Relaxed structures: BaMg2Pb2

In BaMg2Pb2, a fraction x of the Pb atoms was replaced by Sb. Every composition used one cell of 10 atoms with 4 of these sites, and the atoms and the lattice relaxed.

BaMg2Sb2 (P4/nmm), relaxed in PBEsol (VASP):
{"group": "P4/nmm", "origin": 2, "cell": {"a": 5.279, "c": 10.582}, "sites": [["Ba", "2c", 0.25, 0.25, 0.7323], ["Mg", "2a", 0.25, 0.75, 0], ["Mg", "2c", 0.25, 0.25, 0.391], ["Sb", "2b", 0.25, 0.75, 0.5], ["Sb", "2c", 0.25, 0.25, 0.1233]]}
